Trigonal NaCu4S2O2 from first principles

This crystal was modelled from NaCu4S4 (P-3m1) by replacing 50% of the S by O in an ordered pattern.

How was it computed?
We optimised the atoms and lattice with plane-wave PBE in VASP, keeping the symmetry. For comparison we relaxed it with the machine-learned potential MACE-MPA-0.

Computing times, on virtual CPUs of a shared server
Method | k-points | One run
PBE (VASP) | 10×10×3 | not given
SCAN (GPAW) | 10×10×3 | 5 min on 6 CPUs
MACE-MPA-0 | n/a | under 1 s on 1 CPU
One run is the wall time to compute the 9-atom cell from scratch, at fixed geometry with those k-points, plus any analysis of its bands, orbitals and charges, which differs between methods.

A machine-learned potential finds that this structure, once disturbed, distorts and gains at least 48 meV per atom. The density of states is a broadened average over interpolated bands, and can be 20% or more from the value at the Fermi level itself. The formation energy's elemental references include the S8 molecule.

What does the calculation predict?
Formation energy (eV/atom): PBE gives −0.391, MACE-MPA-0 gives −0.459
Volume per atom (Å³): PBE gives 14.45, MACE-MPA-0 gives 14.40
Density of states within 0.4 eV of E_F (states/eV per atom): PBE gives 0.34

It has no band gap in PBE, and the states at the Fermi level are mainly Cu d and S p.

What is known of its stability?
At 0 K, MACE-MPA-0 finds it unstable, with imaginary vibration at the zone centre (down to 122i cm⁻¹).

Where are the atoms?
The crystal is trigonal (P3m1). Its primitive cell in POSCAR format:
NaCu4S2O2
1.0
3.6434 0 0
-1.8217 3.1553 0
0 0 11.3158
Na O S Cu
1 2 2 4
Direct
0 0 0.4735
0 0 0.9323
0.3333 0.6667 0.3399
0 0 0.0799
0.6667 0.3333 0.6563
0.6667 0.3333 0.857
0.3333 0.6667 0.1544
0.3333 0.6667 0.7045
0.6667 0.3333 0.3021